Crystal record: Ti2PtPdSi2 (Pmn21)

The starting structure is that of HfPtSi (Pnma), with Hf replaced by Ti and half of the Pt replaced by Pd in one ordered arrangement.

VASP relaxed the cell in r2SCAN, with PBE PAW potentials (Si, Ti_sv, Pd, Pt), a 450 eV cutoff, Gaussian smearing of 0.02 eV. A copy was also relaxed with PBE (VASP) and the machine-learned potential MACE-MPA-0.

Computing times, on virtual CPUs of a shared server
Method | k-points | One run
r2SCAN (VASP) | 7×4×4 | not given
r2SCAN (GPAW) | 7×4×4 | 25 min on 8 CPUs
PBE (VASP) | 7×4×4 | not given
r2SCAN+rVV10 (VASP) | 7×4×4 | not given
MACE-MPA-0 | n/a | under 1 s on 1 CPU
One run is the wall time to compute the 12-atom cell from scratch, at fixed geometry with those k-points, plus any analysis of its bands, orbitals and charges, which differs between methods.

data_Ti2PtPdSi2
_symmetry_space_group_name_H-M 'Pmn21'
_symmetry_Int_Tables_number 31
_cell_length_a 3.785
_cell_length_b 6.346
_cell_length_c 7.366
_cell_angle_alpha 90
_cell_angle_beta 90
_cell_angle_gamma 90
loop_
_atom_site_label
_atom_site_fract_x
_atom_site_fract_y
_atom_site_fract_z
Si1 0 0.5079 0.3748
Si2 0 0.0055 0.1243
Ti1 0 0.2786 0.6754
Ti2 0 0.7769 0.8247
Pd1 0 0.3959 0.0642
Pt1 0 0.8977 0.4366

Formation energy (eV/atom): r2SCAN gives −0.981, PBE gives −0.935, MACE-MPA-0 gives −0.940
Volume per atom (Å³): r2SCAN gives 14.74, PBE gives 14.95, MACE-MPA-0 gives 14.94
Bulk modulus (GPa): PBE gives 178, MACE-MPA-0 gives 178
Shear modulus (GPa): PBE gives 92, MACE-MPA-0 gives 83
Debye temperature from elasticity (K): PBE gives 446, MACE-MPA-0 gives 425
Highest TO phonon at Γ (cm⁻¹): PBE gives 415, MACE-MPA-0 gives 374

It has no band gap in r2SCAN.

At 0 K, PBE finds no imaginary vibration at the zone centre.